Relaxed structures: Sc2InN3

In Sc2InN3, a fraction x of the Sc atoms was replaced by Y. Every composition used one cell of 24 atoms with 8 of these sites, and the atoms and the lattice relaxed.

Sc2InN3 (P4/mmm), relaxed in r2SCAN+rVV10:
{"group": "P4/mmm", "cell": {"a": 3.207, "c": 13.703}, "sites": [["In", "2h", 0.5, 0.5, 0.169], ["N", "1b", 0, 0, 0.5], ["N", "1c", 0.5, 0.5, 0], ["N", "2g", 0, 0, 0.1683], ["N", "2h", 0.5, 0.5, 0.3393], ["Sc", "1a", 0, 0, 0], ["Sc", "1d", 0.5, 0.5, 0.5], ["Sc", "2g", 0, 0, 0.3364]]}

YSc7In4N12 (I4mm), relaxed in PBEsol:
{"group": "I4mm", "cell": {"a": 4.56, "c": 27.55}, "sites": [["In", "4b", 0, 0.5, 0.0825], ["In", "4b", 0, 0.5, 0.4149], ["N", "2a", 0, 0, 0.0845], ["N", "2a", 0, 0, 0.251], ["N", "2a", 0, 0, 0.4153], ["N", "2a", 0, 0, 0.5798], ["N", "2a", 0, 0, 0.7538], ["N", "2a", 0, 0, 0.9166], ["N", "4b", 0, 0.5, 0.1715], ["N", "4b", 0, 0.5, 0.331], ["N", "4b", 0, 0.5, 0.4991], ["Sc", "2a", 0, 0, 0.1703], ["Sc", "2a", 0, 0, 0.3324], ["Sc", "2a", 0, 0, 0.4981], ["Sc", "2a", 0, 0, 0.8319], ["Sc", "2a", 0, 0, 0.9985], ["Sc", "4b", 0, 0.5, 0.2518], ["Y", "2a", 0, 0, 0.6662]]}

YSc7In4N12 (I4mm), relaxed in r2SCAN+rVV10:
{"group": "I4mm", "cell": {"a": 4.576, "c": 27.579}, "sites": [["In", "4b", 0, 0.5, 0.0824], ["In", "4b", 0, 0.5, 0.4152], ["N", "2a", 0, 0, 0.0842], ["N", "2a", 0, 0, 0.2509], ["N", "2a", 0, 0, 0.4154], ["N", "2a", 0, 0, 0.5797], ["N", "2a", 0, 0, 0.7538], ["N", "2a", 0, 0, 0.9166], ["N", "4b", 0, 0.5, 0.1708], ["N", "4b", 0, 0.5, 0.3314], ["N", "4b", 0, 0.5, 0.4991], ["Sc", "2a", 0, 0, 0.1697], ["Sc", "2a", 0, 0, 0.3327], ["Sc", "2a", 0, 0, 0.4983], ["Sc", "2a", 0, 0, 0.8324], ["Sc", "2a", 0, 0, 0.9986], ["Sc", "4b", 0, 0.5, 0.2518], ["Y", "2a", 0, 0, 0.6663]]}

Y5Sc3In4N12 (I-4m2), relaxed in PBEsol:
{"group": "I-4m2", "cell": {"a": 4.71, "c": 28.197}, "sites": [["In", "4f", 0, 0.5, 0.0851], ["In", "4f", 0, 0.5, 0.5853], ["N", "4e", 0, 0, 0.0838], ["N", "4e", 0, 0, 0.2536], ["N", "4e", 0, 0, 0.413], ["N", "4f", 0, 0.5, 0.1672], ["N", "4f", 0, 0.5, 0.5005], ["N", "4f", 0, 0.5, 0.6708], ["Sc", "2d", 0, 0.5, 0.75], ["Sc", "4e", 0, 0, 0.3316], ["Y", "2a", 0, 0, 0], ["Y", "2b", 0, 0, 0.5], ["Y", "2c", 0, 0.5, 0.25], ["Y", "4e", 0, 0, 0.166]]}

Y5Sc3In4N12 (I-4m2), relaxed in r2SCAN+rVV10:
{"group": "I-4m2", "cell": {"a": 4.727, "c": 28.248}, "sites": [["In", "4f", 0, 0.5, 0.0852], ["In", "4f", 0, 0.5, 0.585], ["N", "4e", 0, 0, 0.0869], ["N", "4e", 0, 0, 0.2464], ["N", "4e", 0, 0, 0.4162], ["N", "4f", 0, 0.5, 0.0005], ["N", "4f", 0, 0.5, 0.1703], ["N", "4f", 0, 0.5, 0.6666], ["Sc", "2c", 0, 0.5, 0.25], ["Sc", "4e", 0, 0, 0.1679], ["Y", "2a", 0, 0, 0], ["Y", "2b", 0, 0, 0.5], ["Y", "2d", 0, 0.5, 0.75], ["Y", "4e", 0, 0, 0.334]]}

Y7ScIn4N12 (I4/mmm), relaxed in PBEsol:
{"group": "I4/mmm", "cell": {"a": 4.772, "c": 28.586}, "sites": [["In", "4e", 0, 0, 0.1666], ["In", "4e", 0, 0, 0.3338], ["N", "4c", 0, 0.5, 0], ["N", "4e", 0, 0, 0.0794], ["N", "4e", 0, 0, 0.2496], ["N", "4e", 0, 0, 0.4166], ["N", "8g", 0, 0.5, 0.1667], ["Sc", "2a", 0, 0, 0], ["Y", "2b", 0, 0, 0.5], ["Y", "4d", 0, 0.5, 0.25], ["Y", "8g", 0, 0.5, 0.0839]]}

Y7ScIn4N12 (I4/mmm), relaxed in r2SCAN+rVV10:
{"group": "I4/mmm", "cell": {"a": 4.79, "c": 28.656}, "sites": [["In", "4e", 0, 0, 0.1668], ["In", "4e", 0, 0, 0.3336], ["N", "4c", 0, 0.5, 0], ["N", "4e", 0, 0, 0.0799], ["N", "4e", 0, 0, 0.2496], ["N", "4e", 0, 0, 0.416], ["N", "8g", 0, 0.5, 0.1669], ["Sc", "2a", 0, 0, 0], ["Y", "2b", 0, 0, 0.5], ["Y", "4d", 0, 0.5, 0.25], ["Y", "8g", 0, 0.5, 0.0841]]}

Y2InN3 (P4/mmm), relaxed in r2SCAN:
{"group": "P4/mmm", "cell": {"a": 3.421, "c": 14.42}, "sites": [["In", "2h", 0.5, 0.5, 0.1653], ["N", "1b", 0, 0, 0.5], ["N", "1c", 0.5, 0.5, 0], ["N", "2g", 0, 0, 0.1647], ["N", "2h", 0.5, 0.5, 0.3311], ["Y", "1a", 0, 0, 0], ["Y", "1d", 0.5, 0.5, 0.5], ["Y", "2g", 0, 0, 0.3277]]}

Y2InN3 (P4/mmm), relaxed in PBEsol:
{"group": "P4/mmm", "cell": {"a": 3.399, "c": 14.348}, "sites": [["In", "2h", 0.5, 0.5, 0.1657], ["N", "1b", 0, 0, 0.5], ["N", "1c", 0.5, 0.5, 0], ["N", "2g", 0, 0, 0.165], ["N", "2h", 0.5, 0.5, 0.3323], ["Y", "1a", 0, 0, 0], ["Y", "1d", 0.5, 0.5, 0.5], ["Y", "2g", 0, 0, 0.3283]]}

Y2InN3 (P4/mmm), relaxed in r2SCAN+rVV10:
{"group": "P4/mmm", "cell": {"a": 3.412, "c": 14.385}, "sites": [["In", "2h", 0.5, 0.5, 0.1653], ["N", "1b", 0, 0, 0.5], ["N", "1c", 0.5, 0.5, 0], ["N", "2g", 0, 0, 0.1647], ["N", "2h", 0.5, 0.5, 0.3311], ["Y", "1a", 0, 0, 0], ["Y", "1d", 0.5, 0.5, 0.5], ["Y", "2g", 0, 0, 0.3277]]}
